Relaxed structures: Sb4Te3

In Sb4Te3, every Sb atom was replaced by P, W or Bi. Each began in the structure of Sb4Te3, and the atoms and the lattice relaxed within its symmetry.

Sb4Te3 (R-3m), relaxed in r2SCAN+D3(BJ) (VASP):
{"group": "R-3m", "cell": {"a": 4.299, "c": 84.221}, "sites": [["Sb", "6c", 0, 0, 0.0319], ["Sb", "6c", 0, 0, 0.2508], ["Sb", "6c", 0, 0, 0.3195], ["Sb", "6c", 0, 0, 0.4624], ["Te", "6c", 0, 0, 0.1056], ["Te", "6c", 0, 0, 0.1843], ["Te", "6c", 0, 0, 0.3956]]}

Sb4Te3 (R-3m), relaxed in rev-vdW-DF2 (VASP):
{"group": "R-3m", "cell": {"a": 4.34, "c": 83.002}, "sites": [["Sb", "6c", 0, 0, 0.0325], ["Sb", "6c", 0, 0, 0.2508], ["Sb", "6c", 0, 0, 0.3195], ["Sb", "6c", 0, 0, 0.4633], ["Te", "6c", 0, 0, 0.1061], ["Te", "6c", 0, 0, 0.1828], ["Te", "6c", 0, 0, 0.3951]]}

P4Te3 (R-3m), relaxed in r2SCAN+D3(BJ) (VASP):
{"group": "R-3m", "cell": {"a": 3.778, "c": 75.604}, "sites": [["P", "6c", 0, 0, 0.0251], ["P", "6c", 0, 0, 0.2575], ["P", "6c", 0, 0, 0.3218], ["P", "6c", 0, 0, 0.4573], ["Te", "6c", 0, 0, 0.1003], ["Te", "6c", 0, 0, 0.1883], ["Te", "6c", 0, 0, 0.3883]]}

P4Te3 (R-3m), relaxed in rev-vdW-DF2 (VASP):
{"group": "R-3m", "cell": {"a": 3.814, "c": 75.479}, "sites": [["P", "6c", 0, 0, 0.0254], ["P", "6c", 0, 0, 0.2573], ["P", "6c", 0, 0, 0.3218], ["P", "6c", 0, 0, 0.4581], ["Te", "6c", 0, 0, 0.1008], ["Te", "6c", 0, 0, 0.1872], ["Te", "6c", 0, 0, 0.3883]]}

W4Te3 (R-3m), relaxed in rev-vdW-DF2 (VASP):
{"group": "R-3m", "cell": {"a": 3.244, "c": 92.533}, "sites": [["Te", "6c", 0, 0, 0.1011], ["Te", "6c", 0, 0, 0.1873], ["Te", "6c", 0, 0, 0.3894], ["W", "6c", 0, 0, 0.0308], ["W", "6c", 0, 0, 0.2549], ["W", "6c", 0, 0, 0.322], ["W", "6c", 0, 0, 0.4584]]}

Bi4Te3 (R-3m), relaxed in r2SCAN+D3(BJ) (VASP):
{"group": "R-3m", "cell": {"a": 4.44, "c": 86.177}, "sites": [["Bi", "6c", 0, 0, 0.034], ["Bi", "6c", 0, 0, 0.2496], ["Bi", "6c", 0, 0, 0.3185], ["Bi", "6c", 0, 0, 0.4637], ["Te", "6c", 0, 0, 0.1068], ["Te", "6c", 0, 0, 0.1836], ["Te", "6c", 0, 0, 0.3972]]}

Bi4Te3 (R-3m), relaxed in rev-vdW-DF2 (VASP):
{"group": "R-3m", "cell": {"a": 4.476, "c": 84.821}, "sites": [["Bi", "6c", 0, 0, 0.0343], ["Bi", "6c", 0, 0, 0.2497], ["Bi", "6c", 0, 0, 0.3187], ["Bi", "6c", 0, 0, 0.4643], ["Te", "6c", 0, 0, 0.1071], ["Te", "6c", 0, 0, 0.1823], ["Te", "6c", 0, 0, 0.3966]]}

Bi4Te3 (R-3m), held on the lattice of Sb4Te3, relaxed in r2SCAN+D3(BJ) (VASP):
{"group": "R-3m", "cell": {"a": 4.298, "c": 84.205}, "sites": [["Bi", "6c", 0, 0, 0.0343], ["Bi", "6c", 0, 0, 0.25], ["Bi", "6c", 0, 0, 0.3191], ["Bi", "6c", 0, 0, 0.4643], ["Te", "6c", 0, 0, 0.107], ["Te", "6c", 0, 0, 0.1819], ["Te", "6c", 0, 0, 0.3959]]}

Bi4Te3 (R-3m), held on the lattice of Sb4Te3, relaxed in rev-vdW-DF2 (VASP):
{"group": "R-3m", "cell": {"a": 4.34, "c": 82.998}, "sites": [["Bi", "6c", 0, 0, 0.0345], ["Bi", "6c", 0, 0, 0.25], ["Bi", "6c", 0, 0, 0.3193], ["Bi", "6c", 0, 0, 0.4647], ["Te", "6c", 0, 0, 0.1072], ["Te", "6c", 0, 0, 0.1811], ["Te", "6c", 0, 0, 0.3955]]}
